Relaxed structures: Sr3ZnPtO6

In Sr3ZnPtO6, one Zn atom in 4 was replaced by Cu or Ga. All runs used one cell of 44 atoms, in which the atoms and the lattice relaxed.

Sr3ZnPtO6 (R-3c), relaxed in r2SCAN:
{"group": "R-3c", "cell": {"a": 9.601, "c": 11.245}, "sites": [["O", "36f", 0.0202, 0.1727, 0.3861], ["Pt", "6b", 0, 0, 0], ["Sr", "18e", 0, 0.3643, 0.25], ["Zn", "6a", 0, 0, 0.25]]}

Sr3ZnPtO6 (R-3c), relaxed in PBEsol:
{"group": "R-3c", "cell": {"a": 9.52, "c": 11.24}, "sites": [["O", "36f", 0.0198, 0.1731, 0.3864], ["Pt", "6b", 0, 0, 0], ["Sr", "18e", 0, 0.3635, 0.25], ["Zn", "6a", 0, 0, 0.25]]}

Sr3ZnPtO6 (R-3c), relaxed in r2SCAN+D3(BJ):
{"group": "R-3c", "cell": {"a": 9.559, "c": 11.205}, "sites": [["O", "36f", 0.0204, 0.1732, 0.3859], ["Pt", "6b", 0, 0, 0], ["Sr", "18e", 0, 0.3648, 0.25], ["Zn", "6a", 0, 0, 0.25]]}

Cu substituting for Zn in Sr3ZnPtO6 (R-3c), 1 in 4, spin-polarized, relaxed in r2SCAN:
{"group": "C2", "cell": {"a": 16.009, "b": 9.631, "c": 9.314, "beta": 123.28}, "sites": [["Cu", "2a", 0, 0.931, 0], ["O", "4c", 0.0175, 0.4382, 0.7352], ["O", "4c", 0.0177, 0.9419, 0.2308], ["O", "4c", 0.08, 0.211, 0.4545], ["O", "4c", 0.0852, 0.6993, 0.9454], ["O", "4c", 0.105, 0.7816, 0.663], ["O", "4c", 0.1054, 0.2771, 0.166], ["O", "4c", 0.1422, 0.9671, 0.085], ["O", "4c", 0.1468, 0.4713, 0.5861], ["O", "4c", 0.1687, 0.0411, 0.7992], ["O", "4c", 0.1721, 0.536, 0.2982], ["O", "4c", 0.2307, 0.8087, 0.5093], ["O", "4c", 0.2325, 0.3104, 0.0143], ["Pt", "4c", 0.1246, 0.8728, 0.8748], ["Pt", "4c", 0.1259, 0.3736, 0.3765], ["Sr", "2a", 0, 0.5171, 0], ["Sr", "2b", 0, 0.0125, 0.5], ["Sr", "4c", 0.0662, 0.6921, 0.3821], ["Sr", "4c", 0.0682, 0.1978, 0.8845], ["Sr", "4c", 0.1831, 0.5561, 0.8634], ["Sr", "4c", 0.184, 0.0583, 0.3677], ["Sr", "4c", 0.2473, 0.7372, 0.2458], ["Zn", "2b", 0, 0.3746, 0.5], ["Zn", "4c", 0.2495, 0.8754, 0.7493]]}

Cu substituting for Zn in Sr3ZnPtO6 (R-3c), 1 in 4, spin-polarized, relaxed in PBEsol:
{"group": "C2", "cell": {"a": 15.983, "b": 9.548, "c": 9.286, "beta": 123.66}, "sites": [["Cu", "2a", 0, 0.9314, 0], ["O", "4c", 0.0175, 0.4387, 0.7356], ["O", "4c", 0.0176, 0.9425, 0.2317], ["O", "4c", 0.0801, 0.2102, 0.4539], ["O", "4c", 0.085, 0.6987, 0.9449], ["O", "4c", 0.1044, 0.7813, 0.6626], ["O", "4c", 0.1051, 0.2776, 0.1654], ["O", "4c", 0.1427, 0.9672, 0.0853], ["O", "4c", 0.1474, 0.4712, 0.5869], ["O", "4c", 0.1689, 0.0415, 0.7997], ["O", "4c", 0.1721, 0.537, 0.299], ["O", "4c", 0.2305, 0.8084, 0.5087], ["O", "4c", 0.2325, 0.3095, 0.0134], ["Pt", "4c", 0.1246, 0.8728, 0.8748], ["Pt", "4c", 0.126, 0.3737, 0.3766], ["Sr", "2a", 0, 0.5183, 0], ["Sr", "2b", 0, 0.0134, 0.5], ["Sr", "4c", 0.0667, 0.6923, 0.3832], ["Sr", "4c", 0.0685, 0.1979, 0.8856], ["Sr", "4c", 0.1825, 0.5557, 0.8628], ["Sr", "4c", 0.1835, 0.058, 0.3665], ["Sr", "4c", 0.2474, 0.7363, 0.246], ["Zn", "2b", 0, 0.3744, 0.5], ["Zn", "4c", 0.2495, 0.8755, 0.7493]]}

Cu substituting for Zn in Sr3ZnPtO6 (R-3c), 1 in 4, spin-polarized, relaxed in r2SCAN+D3(BJ):
{"group": "C2", "cell": {"a": 15.948, "b": 9.585, "c": 9.277, "beta": 123.32}, "sites": [["Cu", "2a", 0, 0.9303, 0], ["O", "4c", 0.0179, 0.4384, 0.7359], ["O", "4c", 0.0181, 0.9419, 0.2315], ["O", "4c", 0.08, 0.2105, 0.4547], ["O", "4c", 0.0849, 0.6996, 0.9463], ["O", "4c", 0.1049, 0.7808, 0.6628], ["O", "4c", 0.1054, 0.2769, 0.1655], ["O", "4c", 0.1424, 0.9677, 0.0854], ["O", "4c", 0.1466, 0.4717, 0.5863], ["O", "4c", 0.169, 0.0411, 0.7986], ["O", "4c", 0.172, 0.5366, 0.2979], ["O", "4c", 0.2304, 0.8089, 0.509], ["O", "4c", 0.2322, 0.3101, 0.0136], ["Pt", "4c", 0.1246, 0.8728, 0.8748], ["Pt", "4c", 0.1258, 0.3737, 0.3764], ["Sr", "2a", 0, 0.5165, 0], ["Sr", "2b", 0, 0.0117, 0.5], ["Sr", "4c", 0.066, 0.6918, 0.3816], ["Sr", "4c", 0.0681, 0.1973, 0.8841], ["Sr", "4c", 0.1833, 0.5563, 0.8639], ["Sr", "4c", 0.1842, 0.0586, 0.368], ["Sr", "4c", 0.2474, 0.7378, 0.2461], ["Zn", "2b", 0, 0.3745, 0.5], ["Zn", "4c", 0.2495, 0.8756, 0.7493]]}

Ga substituting for Zn in Sr3ZnPtO6 (R-3c), 1 in 4, spin-polarized, relaxed in r2SCAN:
{"group": "R32", "cell": {"a": 9.606, "c": 22.524}, "sites": [["Ga", "3a", 0, 0, 0], ["O", "18f", 0.0181, 0.8456, 0.4321], ["O", "18f", 0.02, 0.1724, 0.6817], ["O", "18f", 0.021, 0.8531, 0.9383], ["O", "18f", 0.0214, 0.1752, 0.1832], ["Pt", "6c", 0, 0, 0.1244], ["Pt", "6c", 0, 0, 0.3751], ["Sr", "9d", 0, 0.63, 0], ["Sr", "9e", 0, 0.6343, 0.5], ["Sr", "18f", 0.0003, 0.3652, 0.2502], ["Zn", "3b", 0, 0, 0.5], ["Zn", "6c", 0, 0, 0.2492]]}

Ga substituting for Zn in Sr3ZnPtO6 (R-3c), 1 in 4, spin-polarized, relaxed in PBEsol:
{"group": "R32", "cell": {"a": 9.527, "c": 22.515}, "sites": [["Ga", "3a", 0, 0, 0], ["O", "18f", 0.0182, 0.845, 0.432], ["O", "18f", 0.0201, 0.1731, 0.6816], ["O", "18f", 0.0204, 0.8518, 0.9379], ["O", "18f", 0.0209, 0.1754, 0.1829], ["Pt", "6c", 0, 0, 0.1243], ["Pt", "6c", 0, 0, 0.3751], ["Sr", "9d", 0, 0.6304, 0], ["Sr", "9e", 0, 0.6353, 0.5], ["Sr", "18f", 0.0004, 0.3644, 0.2502], ["Zn", "3b", 0, 0, 0.5], ["Zn", "6c", 0, 0, 0.2492]]}

Ga substituting for Zn in Sr3ZnPtO6 (R-3c), 1 in 4, spin-polarized, relaxed in r2SCAN+D3(BJ):
{"group": "R32", "cell": {"a": 9.564, "c": 22.442}, "sites": [["Ga", "3a", 0, 0, 0], ["O", "18f", 0.0185, 0.8454, 0.4322], ["O", "18f", 0.0205, 0.173, 0.6818], ["O", "18f", 0.0213, 0.8527, 0.9383], ["O", "18f", 0.0217, 0.1758, 0.1833], ["Pt", "6c", 0, 0, 0.1244], ["Pt", "6c", 0, 0, 0.3751], ["Sr", "9d", 0, 0.6296, 0], ["Sr", "9e", 0, 0.6338, 0.5], ["Sr", "18f", 0.0003, 0.3656, 0.2502], ["Zn", "3b", 0, 0, 0.5], ["Zn", "6c", 0, 0, 0.2493]]}
